Relaxed structures: VP2

A uniaxial stress strained VP2 along [001]. Positive strain is tensile. The atoms and the rest of the lattice relaxed, so that the only stress is the imposed one.

VP2 (C2/m), relaxed in r2SCAN+D3(BJ) (our DFT code):
{"group": "C2/m", "cell": {"a": 8.363, "b": 3.086, "c": 7.112, "beta": 119.2}, "sites": [["P", "4i", 0.101, 0.5, 0.9024], ["P", "4i", 0.1428, 0, 0.5302], ["V", "4i", 0.1563, 0, 0.1982]]}

VP2 (C2/m), relaxed in HSE06 (our DFT code):
{"group": "C2/m", "cell": {"a": 8.368, "b": 3.074, "c": 7.077, "beta": 119.31}, "sites": [["P", "4i", 0.0995, 0.5, 0.8998], ["P", "4i", 0.1427, 0, 0.5308], ["V", "4i", 0.1565, 0, 0.198]]}

VP2 (C2/m), -1.6% uniaxial strain along [001], relaxed in r2SCAN (our DFT code):
{"group": "C2/m", "cell": {"a": 8.402, "b": 3.122, "c": 7.043, "beta": 118.83}, "sites": [["P", "4i", 0.0994, 0.5, 0.9005], ["P", "4i", 0.1427, 0, 0.5313], ["V", "4i", 0.1565, 0, 0.1977]]}

VP2 (C2/m), -1.6% uniaxial strain along [001], relaxed in PBEsol (our DFT code):
{"group": "C2/m", "cell": {"a": 8.371, "b": 3.074, "c": 6.979, "beta": 118.81}, "sites": [["P", "4i", 0.0989, 0.5, 0.8967], ["P", "4i", 0.143, 0, 0.5313], ["V", "4i", 0.1561, 0, 0.197]]}

VP2 (C2/m), -1.6% uniaxial strain along [001], relaxed in r2SCAN+D3(BJ) (our DFT code):
{"group": "C2/m", "cell": {"a": 8.355, "b": 3.096, "c": 6.999, "beta": 118.82}, "sites": [["P", "4i", 0.0995, 0.5, 0.8996], ["P", "4i", 0.1427, 0, 0.5313], ["V", "4i", 0.1564, 0, 0.1977]]}

VP2 (C2/m), -1.6% uniaxial strain along [001], relaxed in HSE06 (our DFT code):
{"group": "C2/m", "cell": {"a": 8.358, "b": 3.084, "c": 6.964, "beta": 118.93}, "sites": [["P", "4i", 0.0983, 0.5, 0.8973], ["P", "4i", 0.1427, 0, 0.5319], ["V", "4i", 0.1565, 0, 0.1975]]}

VP2 (C2/m), -0.8% uniaxial strain along [001], relaxed in r2SCAN (our DFT code):
{"group": "C2/m", "cell": {"a": 8.406, "b": 3.116, "c": 7.1, "beta": 119.03}, "sites": [["P", "4i", 0.1002, 0.5, 0.902], ["P", "4i", 0.1427, 0, 0.5307], ["V", "4i", 0.1564, 0, 0.198]]}

VP2 (C2/m), -0.8% uniaxial strain along [001], relaxed in PBEsol (our DFT code):
{"group": "C2/m", "cell": {"a": 8.374, "b": 3.068, "c": 7.036, "beta": 118.99}, "sites": [["P", "4i", 0.0997, 0.5, 0.8982], ["P", "4i", 0.143, 0, 0.5306], ["V", "4i", 0.156, 0, 0.1972]]}

VP2 (C2/m), -0.8% uniaxial strain along [001], relaxed in r2SCAN+D3(BJ) (our DFT code):
{"group": "C2/m", "cell": {"a": 8.359, "b": 3.091, "c": 7.056, "beta": 119.01}, "sites": [["P", "4i", 0.1003, 0.5, 0.901], ["P", "4i", 0.1427, 0, 0.5307], ["V", "4i", 0.1563, 0, 0.1979]]}

VP2 (C2/m), -0.8% uniaxial strain along [001], relaxed in HSE06 (our DFT code):
{"group": "C2/m", "cell": {"a": 8.363, "b": 3.079, "c": 7.02, "beta": 119.12}, "sites": [["P", "4i", 0.0989, 0.5, 0.8986], ["P", "4i", 0.1427, 0, 0.5313], ["V", "4i", 0.1565, 0, 0.1978]]}

VP2 (C2/m), +0.8% uniaxial strain along [001], relaxed in r2SCAN (our DFT code):
{"group": "C2/m", "cell": {"a": 8.417, "b": 3.107, "c": 7.215, "beta": 119.42}, "sites": [["P", "4i", 0.1015, 0.5, 0.9046], ["P", "4i", 0.1428, 0, 0.5297], ["V", "4i", 0.1563, 0, 0.1985]]}

VP2 (C2/m), +0.8% uniaxial strain along [001], relaxed in PBEsol (our DFT code):
{"group": "C2/m", "cell": {"a": 8.382, "b": 3.058, "c": 7.149, "beta": 119.35}, "sites": [["P", "4i", 0.1011, 0.5, 0.9009], ["P", "4i", 0.143, 0, 0.5295], ["V", "4i", 0.1559, 0, 0.1978]]}

VP2 (C2/m), +0.8% uniaxial strain along [001], relaxed in r2SCAN+D3(BJ) (our DFT code):
{"group": "C2/m", "cell": {"a": 8.368, "b": 3.082, "c": 7.17, "beta": 119.4}, "sites": [["P", "4i", 0.1016, 0.5, 0.9038], ["P", "4i", 0.1428, 0, 0.5296], ["V", "4i", 0.1562, 0, 0.1984]]}

VP2 (C2/m), +0.8% uniaxial strain along [001], relaxed in HSE06 (our DFT code):
{"group": "C2/m", "cell": {"a": 8.374, "b": 3.069, "c": 7.134, "beta": 119.51}, "sites": [["P", "4i", 0.1, 0.5, 0.9011], ["P", "4i", 0.1427, 0, 0.5303], ["V", "4i", 0.1564, 0, 0.1983]]}

VP2 (C2/m), +1.6% uniaxial strain along [001], relaxed in r2SCAN (our DFT code):
{"group": "C2/m", "cell": {"a": 8.423, "b": 3.102, "c": 7.272, "beta": 119.63}, "sites": [["P", "4i", 0.1021, 0.5, 0.9059], ["P", "4i", 0.1428, 0, 0.5292], ["V", "4i", 0.1563, 0, 0.1987]]}

VP2 (C2/m), +1.6% uniaxial strain along [001], relaxed in PBEsol (our DFT code):
{"group": "C2/m", "cell": {"a": 8.387, "b": 3.053, "c": 7.206, "beta": 119.53}, "sites": [["P", "4i", 0.1017, 0.5, 0.9023], ["P", "4i", 0.1431, 0, 0.5289], ["V", "4i", 0.1559, 0, 0.198]]}

VP2 (C2/m), +1.6% uniaxial strain along [001], relaxed in BEEF-vdW (VASP):
{"group": "C2/m", "cell": {"a": 8.455, "b": 3.095, "c": 7.287, "beta": 119.56}, "sites": [["P", "4i", 0.1018, 0.5, 0.9044], ["P", "4i", 0.1423, 0, 0.5287], ["V", "4i", 0.1563, 0, 0.1984]]}

VP2 (C2/m), +1.6% uniaxial strain along [001], relaxed in r2SCAN+D3(BJ) (our DFT code):
{"group": "C2/m", "cell": {"a": 8.374, "b": 3.077, "c": 7.227, "beta": 119.6}, "sites": [["P", "4i", 0.1023, 0.5, 0.9051], ["P", "4i", 0.1428, 0, 0.5291], ["V", "4i", 0.1562, 0, 0.1987]]}

VP2 (C2/m), +1.6% uniaxial strain along [001], relaxed in HSE06 (our DFT code):
{"group": "C2/m", "cell": {"a": 8.381, "b": 3.065, "c": 7.19, "beta": 119.71}, "sites": [["P", "4i", 0.1005, 0.5, 0.9022], ["P", "4i", 0.1427, 0, 0.5298], ["V", "4i", 0.1564, 0, 0.1985]]}

VP2 (C2/m), +1.6% uniaxial strain along [001], relaxed in LDA (CP2K):
{"group": "C2/m", "cell": {"a": 8.34, "b": 3.044, "c": 7.173, "beta": 119.52}, "sites": [["P", "4i", 0.1017, 0.5, 0.9029], ["P", "4i", 0.1434, 0, 0.5296], ["V", "4i", 0.156, 0, 0.1981]]}

VP2 (C2/m), +1.6% uniaxial strain along [001], other dimensions held, relaxed in r2SCAN (our DFT code):
{"group": "C2/m", "cell": {"a": 8.442, "b": 3.112, "c": 7.272, "beta": 119.61}, "sites": [["P", "4i", 0.1018, 0.5, 0.9059], ["P", "4i", 0.1428, 0, 0.5294], ["V", "4i", 0.1563, 0, 0.1987]]}

VP2 (C2/m), +1.6% uniaxial strain along [001], other dimensions held, relaxed in PBEsol (our DFT code):
{"group": "C2/m", "cell": {"a": 8.41, "b": 3.063, "c": 7.206, "beta": 119.56}, "sites": [["P", "4i", 0.1015, 0.5, 0.9022], ["P", "4i", 0.143, 0, 0.529], ["V", "4i", 0.156, 0, 0.198]]}

VP2 (C2/m), +1.6% uniaxial strain along [001], other dimensions held, relaxed in r2SCAN+D3(BJ) (our DFT code):
{"group": "C2/m", "cell": {"a": 8.396, "b": 3.086, "c": 7.227, "beta": 119.6}, "sites": [["P", "4i", 0.102, 0.5, 0.905], ["P", "4i", 0.1427, 0, 0.5293], ["V", "4i", 0.1563, 0, 0.1986]]}

VP2 (C2/m), +1.6% uniaxial strain along [001], other dimensions held, relaxed in HSE06 (our DFT code):
{"group": "C2/m", "cell": {"a": 8.4, "b": 3.074, "c": 7.19, "beta": 119.69}, "sites": [["P", "4i", 0.1003, 0.5, 0.9022], ["P", "4i", 0.1427, 0, 0.5299], ["V", "4i", 0.1565, 0, 0.1985]]}
